Relaxed structures: SrCa2Zn2

In SrCa2Zn2, one Sr atom in 5 was replaced by Na, Ba or La. All runs used one cell of 25 atoms, in which the atoms and the lattice relaxed.

SrCa2Zn2 (C2/m), relaxed in r2SCAN:
{"group": "C2/m", "cell": {"a": 4.427, "b": 16.603, "c": 4.331, "beta": 90.1}, "sites": [["Ca", "4h", 0, 0.3438, 0.5], ["Sr", "2a", 0, 0, 0], ["Zn", "4g", 0, 0.2083, 0]]}

SrCa2Zn2 (C2/m), relaxed in PBEsol:
{"group": "C2/m", "cell": {"a": 4.379, "b": 16.336, "c": 4.256, "beta": 90.08}, "sites": [["Ca", "4h", 0, 0.3447, 0.5], ["Sr", "2a", 0, 0, 0], ["Zn", "4g", 0, 0.2069, 0]]}

SrCa2Zn2 (C2/m), relaxed in HISS:
{"group": "C2/m", "cell": {"a": 4.496, "b": 16.967, "c": 4.354, "beta": 90.05}, "sites": [["Ca", "4h", 0, 0.3452, 0.5], ["Sr", "2a", 0, 0, 0], ["Zn", "4g", 0, 0.2085, 0]]}

SrCa2Zn2 (C2/m), relaxed in HSE06:
{"group": "C2/m", "cell": {"a": 4.49, "b": 16.918, "c": 4.341, "beta": 90.03}, "sites": [["Ca", "4h", 0, 0.3451, 0.5], ["Sr", "2a", 0, 0, 0], ["Zn", "4g", 0, 0.2071, 0]]}

Na substituting for Sr in SrCa2Zn2 (C2/m), 1 in 5, relaxed in r2SCAN:
{"group": "C2/m", "cell": {"a": 9.673, "b": 16.574, "c": 9.802, "beta": 91.08}, "sites": [["Ca", "4h", 0, 0.3439, 0.5], ["Ca", "8j", 0.0989, 0.1554, 0.2955], ["Ca", "8j", 0.2062, 0.3461, 0.099], ["Na", "2a", 0, 0, 0], ["Sr", "4i", 0.1012, 0.5, 0.7996], ["Sr", "4i", 0.2001, 0, 0.5993], ["Zn", "4g", 0, 0.214, 0], ["Zn", "8j", 0.1, 0.2939, 0.7996], ["Zn", "8j", 0.1999, 0.2079, 0.5998]]}

Na substituting for Sr in SrCa2Zn2 (C2/m), 1 in 5, relaxed in PBEsol:
{"group": "C2/m", "cell": {"a": 9.518, "b": 16.309, "c": 9.693, "beta": 91.42}, "sites": [["Ca", "4h", 0, 0.3444, 0.5], ["Ca", "8j", 0.0989, 0.1544, 0.2956], ["Ca", "8j", 0.2057, 0.3469, 0.099], ["Na", "2a", 0, 0, 0], ["Sr", "4i", 0.0998, 0.5, 0.7992], ["Sr", "4i", 0.201, 0, 0.5979], ["Zn", "4g", 0, 0.2119, 0], ["Zn", "8j", 0.0998, 0.2951, 0.7994], ["Zn", "8j", 0.2001, 0.2066, 0.6]]}

Na substituting for Sr in SrCa2Zn2 (C2/m), 1 in 5, relaxed in HISS:
{"group": "C2/m", "cell": {"a": 9.762, "b": 16.915, "c": 9.948, "beta": 91.59}, "sites": [["Ca", "4h", 0, 0.3453, 0.5], ["Ca", "8j", 0.0989, 0.1545, 0.2958], ["Ca", "8j", 0.2062, 0.3471, 0.0992], ["Na", "2a", 0, 0, 0], ["Sr", "4i", 0.1011, 0.5, 0.7998], ["Sr", "4i", 0.2001, 0, 0.599], ["Zn", "4g", 0, 0.2144, 0], ["Zn", "8j", 0.0998, 0.2936, 0.7995], ["Zn", "8j", 0.1997, 0.2081, 0.5996]]}

Na substituting for Sr in SrCa2Zn2 (C2/m), 1 in 5, relaxed in HSE06:
{"group": "C2/m", "cell": {"a": 9.741, "b": 16.846, "c": 9.932, "beta": 91.6}, "sites": [["Ca", "4h", 0, 0.3451, 0.5], ["Ca", "8j", 0.0989, 0.1543, 0.2958], ["Ca", "8j", 0.2057, 0.3471, 0.0991], ["Na", "2a", 0, 0, 0], ["Sr", "4i", 0.1012, 0.5, 0.7996], ["Sr", "4i", 0.2004, 0, 0.599], ["Zn", "4g", 0, 0.2124, 0], ["Zn", "8j", 0.0997, 0.2948, 0.7996], ["Zn", "8j", 0.1998, 0.2067, 0.5997]]}

Ba substituting for Sr in SrCa2Zn2 (C2/m), 1 in 5, relaxed in r2SCAN:
{"group": "C2/m", "cell": {"a": 9.78, "b": 16.634, "c": 9.88, "beta": 90.92}, "sites": [["Ba", "2a", 0, 0, 0], ["Ca", "4h", 0, 0.3439, 0.5], ["Ca", "8j", 0.1003, 0.1576, 0.3016], ["Ca", "8j", 0.1993, 0.343, 0.1012], ["Sr", "4i", 0.0969, 0.5, 0.7999], ["Sr", "4i", 0.1998, 0, 0.5968], ["Zn", "4g", 0, 0.2107, 0], ["Zn", "8j", 0.1005, 0.292, 0.7999], ["Zn", "8j", 0.1993, 0.2083, 0.5998]]}

Ba substituting for Sr in SrCa2Zn2 (C2/m), 1 in 5, relaxed in PBEsol:
{"group": "C2/m", "cell": {"a": 9.604, "b": 16.394, "c": 9.752, "beta": 91.27}, "sites": [["Ba", "2a", 0, 0, 0], ["Ca", "4h", 0, 0.3448, 0.5], ["Ca", "8j", 0.1002, 0.1566, 0.3013], ["Ca", "8j", 0.1993, 0.344, 0.101], ["Sr", "4i", 0.0984, 0.5, 0.8001], ["Sr", "4i", 0.1995, 0, 0.5983], ["Zn", "4g", 0, 0.2088, 0], ["Zn", "8j", 0.1005, 0.2934, 0.7998], ["Zn", "8j", 0.1993, 0.2069, 0.5997]]}

Ba substituting for Sr in SrCa2Zn2 (C2/m), 1 in 5, relaxed in HISS:
{"group": "C2/m", "cell": {"a": 9.858, "b": 16.934, "c": 10.04, "beta": 91.43}, "sites": [["Ba", "2a", 0, 0, 0], ["Ca", "4h", 0, 0.3453, 0.5], ["Ca", "8j", 0.1004, 0.1558, 0.3019], ["Ca", "8j", 0.1987, 0.3444, 0.1012], ["Sr", "4i", 0.0971, 0.5, 0.7999], ["Sr", "4i", 0.1999, 0, 0.5975], ["Zn", "4g", 0, 0.2101, 0], ["Zn", "8j", 0.1006, 0.2913, 0.7998], ["Zn", "8j", 0.1995, 0.2084, 0.5997]]}

Ba substituting for Sr in SrCa2Zn2 (C2/m), 1 in 5, relaxed in HSE06:
{"group": "C2/m", "cell": {"a": 9.837, "b": 16.891, "c": 10.019, "beta": 91.45}, "sites": [["Ba", "2a", 0, 0, 0], ["Ca", "4h", 0, 0.3453, 0.5], ["Ca", "8j", 0.1003, 0.156, 0.3018], ["Ca", "8j", 0.1988, 0.3444, 0.1011], ["Sr", "4i", 0.0972, 0.5, 0.7999], ["Sr", "4i", 0.1998, 0, 0.5977], ["Zn", "4g", 0, 0.2091, 0], ["Zn", "8j", 0.1005, 0.2927, 0.7998], ["Zn", "8j", 0.1995, 0.2072, 0.5997]]}

La substituting for Sr in SrCa2Zn2 (C2/m), 1 in 5, relaxed in r2SCAN:
{"group": "C2/m", "cell": {"a": 9.761, "b": 16.205, "c": 9.873, "beta": 90.94}, "sites": [["Ca", "4h", 0, 0.3449, 0.5], ["Ca", "8j", 0.1012, 0.153, 0.299], ["Ca", "8j", 0.2001, 0.3454, 0.0983], ["La", "2a", 0, 0, 0], ["Sr", "4i", 0.1038, 0.5, 0.8015], ["Sr", "4i", 0.1979, 0, 0.6069], ["Zn", "4g", 0, 0.2014, 0], ["Zn", "8j", 0.0974, 0.2902, 0.8007], ["Zn", "8j", 0.2, 0.2082, 0.5998]]}

La substituting for Sr in SrCa2Zn2 (C2/m), 1 in 5, relaxed in PBEsol:
{"group": "C2/m", "cell": {"a": 9.57, "b": 16.018, "c": 9.748, "beta": 91.45}, "sites": [["Ca", "4h", 0, 0.3461, 0.5], ["Ca", "8j", 0.1014, 0.1522, 0.299], ["Ca", "8j", 0.2003, 0.3462, 0.0984], ["La", "2a", 0, 0, 0], ["Sr", "4i", 0.1048, 0.5, 0.8026], ["Sr", "4i", 0.1972, 0, 0.6078], ["Zn", "4g", 0, 0.2002, 0], ["Zn", "8j", 0.0972, 0.2917, 0.8007], ["Zn", "8j", 0.1997, 0.2068, 0.5997]]}

La substituting for Sr in SrCa2Zn2 (C2/m), 1 in 5, relaxed in HISS:
{"group": "C2/m", "cell": {"a": 9.826, "b": 16.511, "c": 10.031, "beta": 91.57}, "sites": [["Ca", "4h", 0, 0.3465, 0.5], ["Ca", "8j", 0.1013, 0.1515, 0.2987], ["Ca", "8j", 0.2003, 0.3468, 0.0981], ["La", "2a", 0, 0, 0], ["Sr", "4i", 0.1036, 0.5, 0.8017], ["Sr", "4i", 0.1984, 0, 0.6066], ["Zn", "4g", 0, 0.2008, 0], ["Zn", "8j", 0.097, 0.2901, 0.8005], ["Zn", "8j", 0.2002, 0.2084, 0.5997]]}

La substituting for Sr in SrCa2Zn2 (C2/m), 1 in 5, relaxed in HSE06:
{"group": "C2/m", "cell": {"a": 9.802, "b": 16.488, "c": 10.005, "beta": 91.56}, "sites": [["Ca", "4h", 0, 0.3465, 0.5], ["Ca", "8j", 0.1013, 0.1516, 0.2986], ["Ca", "8j", 0.2006, 0.3468, 0.0981], ["La", "2a", 0, 0, 0], ["Sr", "4i", 0.1037, 0.5, 0.8019], ["Sr", "4i", 0.1981, 0, 0.6068], ["Zn", "4g", 0, 0.1996, 0], ["Zn", "8j", 0.0968, 0.2914, 0.8006], ["Zn", "8j", 0.2001, 0.2071, 0.5996]]}
